Relaxed structures: KZnF3

A uniaxial stress strained KZnF3 along [001]. Positive strain is tensile. The atoms and the rest of the lattice relaxed, so that the only stress is the imposed one.

KZnF3 (Pm-3m), relaxed in PBE+D3 (CP2K):
{"group": "Pm-3m", "cell": {"a": 4.131}, "sites": [["F", "3c", 0, 0.5, 0.5], ["K", "1a", 0, 0, 0], ["Zn", "1b", 0.5, 0.5, 0.5]]}

KZnF3 (Pm-3m), -2% uniaxial strain along [001], relaxed in PBEsol (VASP):
{"group": "P4/mmm", "cell": {"a": 4.081, "c": 3.977}, "sites": [["F", "1c", 0.5, 0.5, 0], ["F", "2e", 0, 0.5, 0.5], ["K", "1a", 0, 0, 0], ["Zn", "1d", 0.5, 0.5, 0.5]]}

KZnF3 (Pm-3m), -2% uniaxial strain along [001], relaxed in PBE+D3 (CP2K):
{"group": "P4/mmm", "cell": {"a": 4.156, "c": 4.048}, "sites": [["F", "1c", 0.5, 0.5, 0], ["F", "2e", 0, 0.5, 0.5], ["K", "1a", 0, 0, 0], ["Zn", "1d", 0.5, 0.5, 0.5]]}

KZnF3 (Pm-3m), -1% uniaxial strain along [001], relaxed in PBEsol (VASP):
{"group": "P4/mmm", "cell": {"a": 4.069, "c": 4.018}, "sites": [["F", "1c", 0.5, 0.5, 0], ["F", "2e", 0, 0.5, 0.5], ["K", "1a", 0, 0, 0], ["Zn", "1d", 0.5, 0.5, 0.5]]}

KZnF3 (Pm-3m), -1% uniaxial strain along [001], relaxed in PBE+D3 (CP2K):
{"group": "P4/mmm", "cell": {"a": 4.143, "c": 4.089}, "sites": [["F", "1c", 0.5, 0.5, 0], ["F", "2e", 0, 0.5, 0.5], ["K", "1a", 0, 0, 0], ["Zn", "1d", 0.5, 0.5, 0.5]]}

KZnF3 (Pm-3m), +1% uniaxial strain along [001], relaxed in PBEsol (VASP):
{"group": "P4/mmm", "cell": {"a": 4.047, "c": 4.099}, "sites": [["F", "1c", 0.5, 0.5, 0], ["F", "2e", 0, 0.5, 0.5], ["K", "1a", 0, 0, 0], ["Zn", "1d", 0.5, 0.5, 0.5]]}

KZnF3 (Pm-3m), +1% uniaxial strain along [001], relaxed in PBE+D3 (CP2K):
{"group": "P4/mmm", "cell": {"a": 4.119, "c": 4.172}, "sites": [["F", "1c", 0.5, 0.5, 0], ["F", "2e", 0, 0.5, 0.5], ["K", "1a", 0, 0, 0], ["Zn", "1d", 0.5, 0.5, 0.5]]}

KZnF3 (Pm-3m), +2% uniaxial strain along [001], relaxed in PBEsol (VASP):
{"group": "P4/mmm", "cell": {"a": 4.037, "c": 4.139}, "sites": [["F", "1c", 0.5, 0.5, 0], ["F", "2e", 0, 0.5, 0.5], ["K", "1a", 0, 0, 0], ["Zn", "1d", 0.5, 0.5, 0.5]]}

KZnF3 (Pm-3m), +2% uniaxial strain along [001], relaxed in PBE+D3 (CP2K):
{"group": "P4/mmm", "cell": {"a": 4.108, "c": 4.213}, "sites": [["F", "1c", 0.5, 0.5, 0], ["F", "2e", 0, 0.5, 0.5], ["K", "1a", 0, 0, 0], ["Zn", "1d", 0.5, 0.5, 0.5]]}

KZnF3 (Pm-3m), +2% uniaxial strain along [001], other dimensions held, relaxed in PBEsol (VASP):
{"group": "P4/mmm", "cell": {"a": 4.058, "c": 4.139}, "sites": [["F", "1c", 0.5, 0.5, 0], ["F", "2e", 0, 0.5, 0.5], ["K", "1a", 0, 0, 0], ["Zn", "1d", 0.5, 0.5, 0.5]]}

KZnF3 (Pm-3m), +2% uniaxial strain along [001], other dimensions held, relaxed in PBE+D3 (CP2K):
{"group": "P4/mmm", "cell": {"a": 4.131, "c": 4.213}, "sites": [["F", "1c", 0.5, 0.5, 0], ["F", "2e", 0, 0.5, 0.5], ["K", "1a", 0, 0, 0], ["Zn", "1d", 0.5, 0.5, 0.5]]}
